Computed properties of Fe6CoNi5 (P4/mmm)

The starting structure is that of NiFe (P4/mmm), with 1/6 of the Ni replaced by Co in one ordered arrangement.

Method
The geometry is from PBEsol (VASP, 450 eV cutoff) under symmetry constraints. Values from the machine-learned potential MACE-MPA-0 follow a separate relaxation.

Computing times, on virtual CPUs of a shared server
Method | k-points | One run
PBEsol (VASP) | 9×9×3 | 3.7 min on 8 CPUs
MACE-MPA-0 | n/a | under 1 s on 1 CPU
One run is the wall time to compute the 12-atom cell from scratch, at fixed geometry with those k-points, plus any analysis of its bands, orbitals and charges, which differs between methods.

The density of states is a broadened average over interpolated bands, and can be 20% or more from the value at the Fermi level itself. The spins were started parallel, and another order may lie lower. The k-mesh alone can make changes of about 3% in the density of states, so its trend here is hardly resolved. A review of the runs doubts the density of states, as the average over energy may be far from the value at the Fermi level itself, and can even change the other way.

Properties
Property | Method and value
Formation energy (eV/atom) | PBEsol gives −0.034, MACE-MPA-0 gives −0.031
Spin moment per atom (μB) | PBEsol gives 1.65
Volume per atom (Å³) | PBEsol gives 10.77, MACE-MPA-0 gives 11.42
Bulk modulus (GPa) | MACE-MPA-0 gives 168
Density of states within 0.4 eV of E_F (states/eV per atom) | PBEsol gives 0.89

It has no band gap in PBEsol, and the states at the Fermi level are mainly Fe d and Ni d.

Stability
At 0 K, MACE-MPA-0 finds no imaginary vibration in a supercell of 48 atoms.

Structure
data_Fe6CoNi5
_symmetry_space_group_name_H-M 'P4/mmm'
_symmetry_Int_Tables_number 123
_cell_length_a 3.504
_cell_length_b 3.504
_cell_length_c 10.525
_cell_angle_alpha 90
_cell_angle_beta 90
_cell_angle_gamma 90
loop_
_atom_site_label
_atom_site_fract_x
_atom_site_fract_y
_atom_site_fract_z
Fe1 0 0.5 0.3344
Fe2 0 0.5 0
Co1 0 0 0.5
Ni1 0.5 0.5 0.5
Ni2 0.5 0.5 0.1673
Ni3 0 0 0.1669